Crystal record: TiCoZn (Cmcm)

This crystal was modelled from ZrCoZn (Cmcm) by replacing Zr by Ti.

Method
We optimised the atoms and lattice with plane-wave r2SCAN, keeping the symmetry. For comparison we relaxed it with the hybrid HSE06, PBEsol and the machine-learned potential MACE-MPA-0.

Computing times, on virtual CPUs of a shared Intel Xeon server
Method | k-points | One run
r2SCAN | 10×10×7 | 86 s on 1 CPU
PBEsol | 10×10×7 | 80 s on 1 CPU
r2SCAN+rVV10 | 10×10×7 | 54 s on 1 CPU
HSE06 | 8×8×6 | 70 s on 4 CPUs
MACE-MPA-0 | n/a | under 1 s on 1 CPU
One run is the wall time to compute the 6-atom cell from scratch, at fixed geometry with those k-points, plus any analysis of its bands, orbitals and charges, which differs between methods.

The properties listed below are for a state with no moment on Co. HSE06 tends to make a metal's bands too wide and its moments too large, so a GGA is often nearer to measurement. The density of states is a broadened average over interpolated bands, and can be 20% or more from the value at the Fermi level itself.

Properties
Formation energy (eV/atom): r2SCAN gives −0.254, HSE06 gives −0.077, PBEsol gives −0.335, MACE-MPA-0 gives −0.302
Volume per atom (Å³): r2SCAN gives 13.23, HSE06 gives 13.23, PBEsol gives 13.03, MACE-MPA-0 gives 13.57
Bulk modulus (GPa): HSE06 gives 165, PBEsol gives 168, MACE-MPA-0 gives 154
Density of states at E_F (states/eV per atom): r2SCAN gives 0.53, HSE06 gives 0.40, PBEsol gives 0.59
Shear modulus (GPa): HSE06 gives 65, PBEsol gives 73, MACE-MPA-0 gives 58
Debye temperature from elasticity (K): HSE06 gives 423, PBEsol gives 448, MACE-MPA-0 gives 404

It has no band gap in r2SCAN, and the states at the Fermi level are mainly Ti d and Co d. It has none in HSE06 either.

Stability
At 0 K, r2SCAN finds no imaginary vibration at the zone centre, though MACE-MPA-0 finds a vibration that is very soft or unstable.

Structure
The crystal is orthorhombic (Cmcm). Its primitive cell in extended XYZ format, in Å:
6
Lattice="0 1.9762 -4.1165 0 1.9762 4.1165 4.8798 0 0" pbc="T T T"
Co 1.22 1.976 0.863
Co 3.66 1.976 -0.863
Zn 0 0 0
Zn 2.44 0 0
Ti 1.22 1.976 -1.701
Ti 3.66 1.976 1.701